Relaxed structures: TaSe2

Sheets with different numbers of (0001) layers were taken from layered TaSe2, stacked as in the bulk. Each sheet stands free in vacuum, and its atoms and in-plane lattice relaxed.

A sheet of TaSe2 (P63/mmc), 4 layers, relaxed in PBE+D3(BJ) (VASP):
12
Lattice="3.4275 0 0 -1.7138 2.9683 0 0 0 35.4068" pbc="T T F"
Se 1.714 0.989 6.482
Ta 0 1.979 8.173
Se 1.714 0.989 9.851
Se 0 1.979 12.847
Ta 1.714 0.989 14.53
Se 0 1.979 16.21
Se 1.714 0.989 19.196
Ta 0 1.979 20.877
Se 1.714 0.989 22.56
Se 0 1.979 25.556
Ta 1.714 0.989 27.234
Se 0 1.979 28.925
